LaPtAu2 (C2/c)

The starting structure is a calculated one from the Alexandria database (agm005735652).

Method
Structure relaxed by r2SCAN in the program VASP. Relaxed separately: PBEsol (GPAW) and the machine-learned potential MACE-MPA-0.

Computing times, on virtual CPUs of a shared Intel Xeon server
Method | k-points | One run
r2SCAN (VASP) | 8×8×7 | not given
r2SCAN (GPAW) | 8×8×7 | 1.9 h on 8 CPUs
PBEsol (GPAW) | 8×8×7 | 35 min on 8 CPUs
MACE-MPA-0 | n/a | under 1 s on 1 CPU
One run is the wall time to compute the 8-atom cell from scratch, at fixed geometry with those k-points, plus any analysis of its bands, orbitals and charges, which differs between methods.

A machine-learned potential finds that this structure, once disturbed, distorts and gains at least 8 meV per atom. The density of states is a broadened average over interpolated bands, and can be 20% or more from the value at the Fermi level itself. The k-mesh alone can make changes of about 3% in the density of states, so its trend here is hardly resolved.

Properties
Property | r2SCAN | PBEsol | MACE-MPA-0
Formation energy (eV/atom) | −0.868 | −0.751 | −0.812
Volume per atom (Å³) | 21.66 | 21.09 | 22.16
Density of states at E_F (states/eV per atom) | 0.37 | 0.44 | n/a

It has no band gap in r2SCAN.

Stability
At 0 K, MACE-MPA-0 finds it unstable against strain.

Structure
The crystal is monoclinic, C2/c (No. 15), with a = 5.343 Å, b = 13.761 Å, c = 5.351 Å, β = 118.3°. Its sites are La 4e (0, 0.1350, 1/4); Pt 4e (0, 0.2479, 3/4); Au 8f (0.175, 0.4213, 0.092).